Relaxed structures: LiBi

Films of LiBi with (110) faces were cut to different thicknesses. Each has the bulk's composition, and bare surfaces. The in-plane lattice was held at the bulk's, and all atoms relaxed.

LiBi (P4/mmm), relaxed in PBEsol (GPAW):
{"group": "P4/mmm", "cell": {"a": 3.331, "c": 4.164}, "sites": [["Bi", "1a", 0, 0, 0], ["Li", "1d", 0.5, 0.5, 0.5]]}

LiBi (P4/mmm), relaxed in vdW-DF-C09 (SIESTA):
{"group": "P4/mmm", "cell": {"a": 3.374, "c": 4.161}, "sites": [["Bi", "1a", 0, 0, 0], ["Li", "1d", 0.5, 0.5, 0.5]]}

The (110) surface of LiBi (P4/mmm), 7.1 Å film, relaxed in PBEsol (GPAW):
6
Lattice="4.1633 0 0 0 4.7104 0 0 0 17.7244" pbc="T T F"
Li 2.082 0 6.498
Bi 0 2.355 6.516
Bi 0 0 8.862
Li 2.082 2.355 8.862
Li 2.082 0 11.227
Bi 0 2.355 11.208

The (110) surface of LiBi (P4/mmm), 7.1 Å film, relaxed in vdW-DF-C09 (SIESTA):
6
Lattice="4.1613 0 0 0 4.7719 0 0 0 17.7244" pbc="T T F"
Li 2.081 0 6.457
Bi 0 2.386 6.486
Bi 0 0 8.862
Li 2.081 2.386 8.862
Bi 0 2.386 11.238
Li 2.081 0 11.267

The (110) surface of LiBi (P4/mmm), 11.8 Å film, relaxed in PBEsol (GPAW):
10
Lattice="4.1633 0 0 0 4.7104 0 0 0 22.4488" pbc="T T F"
Li 2.082 0 6.563
Bi 0 2.355 6.571
Bi 0 0 8.807
Li 2.082 2.355 8.894
Li 2.082 0 11.224
Bi 0 2.355 11.224
Bi 0 0 13.642
Li 2.082 2.355 13.555
Li 2.082 0 15.886
Bi 0 2.355 15.877

The (110) surface of LiBi (P4/mmm), 11.8 Å film, relaxed in vdW-DF-C09 (SIESTA):
10
Lattice="4.1613 0 0 0 4.7719 0 0 0 22.4488" pbc="T T F"
Li 2.081 0 6.483
Bi 0 2.386 6.529
Bi 0 0 8.792
Li 2.081 2.386 8.853
Li 2.081 0 11.224
Bi 0 2.386 11.224
Li 2.081 2.386 13.595
Bi 0 0 13.656
Bi 0 2.386 15.92
Li 2.081 0 15.966

The (110) surface of LiBi (P4/mmm), 16.5 Å film, relaxed in PBEsol (GPAW):
14
Lattice="4.1633 0 0 0 4.7104 0 0 0 27.1732" pbc="T T F"
Li 2.082 0 6.639
Bi 0 2.355 6.669
Bi 0 0 8.817
Li 2.082 2.355 8.919
Li 2.082 0 11.225
Bi 0 2.355 11.29
Bi 0 0 13.587
Li 2.082 2.355 13.587
Li 2.082 0 15.948
Bi 0 2.355 15.883
Li 2.082 2.355 18.254
Bi 0 0 18.357
Li 2.082 0 20.534
Bi 0 2.355 20.504

The (110) surface of LiBi (P4/mmm), 16.5 Å film, relaxed in vdW-DF-C09 (SIESTA):
14
Lattice="4.1613 0 0 0 4.7719 0 0 0 27.1732" pbc="T T F"
Li 2.081 0 6.518
Bi 0 2.386 6.57
Bi 0 0 8.791
Li 2.081 2.386 8.867
Li 2.081 0 11.206
Bi 0 2.386 11.26
Bi 0 0 13.587
Li 2.081 2.386 13.587
Bi 0 2.386 15.913
Li 2.081 0 15.967
Li 2.081 2.386 18.306
Bi 0 0 18.382
Bi 0 2.386 20.603
Li 2.081 0 20.655

The (110) surface of LiBi (P4/mmm), 21.3 Å film, relaxed in PBEsol (GPAW):
18
Lattice="4.1633 0 0 0 4.7104 0 0 0 31.8976" pbc="T T F"
Li 2.082 0 6.694
Bi 0 2.355 6.716
Bi 0 0 8.878
Li 2.082 2.355 8.962
Li 2.082 0 11.266
Bi 0 2.355 11.329
Bi 0 0 13.59
Li 2.082 2.355 13.623
Li 2.082 0 15.949
Bi 0 2.355 15.949
Bi 0 0 18.308
Li 2.082 2.355 18.275
Li 2.082 0 20.631
Bi 0 2.355 20.569
Li 2.082 2.355 22.935
Bi 0 0 23.02
Li 2.082 0 25.203
Bi 0 2.355 25.181

The (110) surface of LiBi (P4/mmm), 21.3 Å film, relaxed in vdW-DF-C09 (SIESTA):
18
Lattice="4.1613 0 0 0 4.7719 0 0 0 31.8976" pbc="T T F"
Li 2.081 0 6.521
Bi 0 2.386 6.564
Bi 0 0 8.805
Li 2.081 2.386 8.865
Li 2.081 0 11.211
Bi 0 2.386 11.253
Bi 0 0 13.573
Li 2.081 2.386 13.585
Li 2.081 0 15.949
Bi 0 2.386 15.949
Bi 0 0 18.325
Li 2.081 2.386 18.313
Bi 0 2.386 20.645
Li 2.081 0 20.687
Li 2.081 2.386 23.033
Bi 0 0 23.093
Bi 0 2.386 25.334
Li 2.081 0 25.377
